Relaxed structures: Al

In pure Al, every Al atom was replaced by Si, Ge or Sn. Each began in the structure of Al, and the atoms and the lattice relaxed within its symmetry.

Al (P-62m), relaxed in r2SCAN (our DFT code):
{"group": "P-62m", "cell": {"a": 7.731, "c": 2.832}, "sites": [["Al", "1a", 0, 0, 0], ["Al", "2d", "1/3", "2/3", 0.5], ["Al", "3f", 0, 0.6336, 0], ["Al", "3g", 0, 0.3013, 0.5]]}

Al (P-62m), relaxed in PBEsol (our DFT code):
{"group": "P-62m", "cell": {"a": 7.767, "c": 2.854}, "sites": [["Al", "1a", 0, 0, 0], ["Al", "2d", "1/3", "2/3", 0.5], ["Al", "3f", 0, 0.6327, 0], ["Al", "3g", 0, 0.301, 0.5]]}

Al (P-62m), relaxed in LAK (VASP):
{"group": "P-62m", "cell": {"a": 7.715, "c": 2.822}, "sites": [["Al", "1a", 0, 0, 0], ["Al", "2d", "1/3", "2/3", 0.5], ["Al", "3f", 0, 0.6345, 0], ["Al", "3g", 0, 0.3015, 0.5]]}

Al (P-62m), relaxed in mBEEF (VASP):
{"group": "P-62m", "cell": {"a": 7.751, "c": 2.847}, "sites": [["Al", "1a", 0, 0, 0], ["Al", "2d", "1/3", "2/3", 0.5], ["Al", "3f", 0, 0.6323, 0], ["Al", "3g", 0, 0.3, 0.5]]}

Si (P-62m), unstable to distortion according to a learned potential, relaxed in r2SCAN (our DFT code):
{"group": "P-62m", "cell": {"a": 7.323, "c": 2.707}, "sites": [["Si", "1a", 0, 0, 0], ["Si", "2d", "1/3", "2/3", 0.5], ["Si", "3f", 0, 0.6324, 0], ["Si", "3g", 0, 0.3068, 0.5]]}

Si (P-62m), unstable to distortion according to a learned potential, relaxed in PBEsol (our DFT code):
{"group": "P-62m", "cell": {"a": 7.354, "c": 2.718}, "sites": [["Si", "1a", 0, 0, 0], ["Si", "2d", "1/3", "2/3", 0.5], ["Si", "3f", 0, 0.6372, 0], ["Si", "3g", 0, 0.3085, 0.5]]}

Si (P-62m), unstable to distortion according to a learned potential, relaxed in LAK (VASP):
{"group": "P-62m", "cell": {"a": 7.247, "c": 2.683}, "sites": [["Si", "1a", 0, 0, 0], ["Si", "2d", "1/3", "2/3", 0.5], ["Si", "3f", 0, 0.6354, 0], ["Si", "3g", 0, 0.3069, 0.5]]}

Ge (P-62m), unstable to distortion according to a learned potential, relaxed in r2SCAN (our DFT code):
{"group": "P-62m", "cell": {"a": 8.105, "c": 2.983}, "sites": [["Ge", "1a", 0, 0, 0], ["Ge", "2d", "1/3", "2/3", 0.5], ["Ge", "3f", 0, 0.6273, 0], ["Ge", "3g", 0, 0.3096, 0.5]]}

Ge (P-62m), unstable to distortion according to a learned potential, relaxed in PBEsol (our DFT code):
{"group": "P-62m", "cell": {"a": 8.041, "c": 2.958}, "sites": [["Ge", "1a", 0, 0, 0], ["Ge", "2d", "1/3", "2/3", 0.5], ["Ge", "3f", 0, 0.6355, 0], ["Ge", "3g", 0, 0.3099, 0.5]]}

Ge (P-62m), unstable to distortion according to a learned potential, relaxed in LAK (VASP):
{"group": "P-62m", "cell": {"a": 8.268, "c": 3.043}, "sites": [["Ge", "1a", 0, 0, 0], ["Ge", "2d", "1/3", "2/3", 0.5], ["Ge", "3f", 0, 0.6048, 0], ["Ge", "3g", 0, 0.3028, 0.5]]}

Sn (P-62m), unstable to distortion according to a learned potential, relaxed in r2SCAN (our DFT code):
{"group": "P-62m", "cell": {"a": 9.271, "c": 3.27}, "sites": [["Sn", "1a", 0, 0, 0], ["Sn", "2d", "1/3", "2/3", 0.5], ["Sn", "3f", 0, 0.6442, 0], ["Sn", "3g", 0, 0.315, 0.5]]}

Sn (P-62m), unstable to distortion according to a learned potential, relaxed in PBEsol (our DFT code):
{"group": "P-62m", "cell": {"a": 9.177, "c": 3.243}, "sites": [["Sn", "1a", 0, 0, 0], ["Sn", "2d", "1/3", "2/3", 0.5], ["Sn", "3f", 0, 0.644, 0], ["Sn", "3g", 0, 0.3127, 0.5]]}

Sn (P-62m), unstable to distortion according to a learned potential, relaxed in LAK (VASP):
{"group": "P-62m", "cell": {"a": 9.614, "c": 3.39}, "sites": [["Sn", "1a", 0, 0, 0], ["Sn", "2d", "1/3", "2/3", 0.5], ["Sn", "3f", 0, 0.6335, 0], ["Sn", "3g", 0, 0.3356, 0.5]]}

Sn (P-62m), unstable to distortion according to a learned potential, relaxed in mBEEF (VASP):
{"group": "P-62m", "cell": {"a": 9.16, "c": 3.255}, "sites": [["Sn", "1a", 0, 0, 0], ["Sn", "2d", "1/3", "2/3", 0.5], ["Sn", "3f", 0, 0.6361, 0], ["Sn", "3g", 0, 0.3069, 0.5]]}
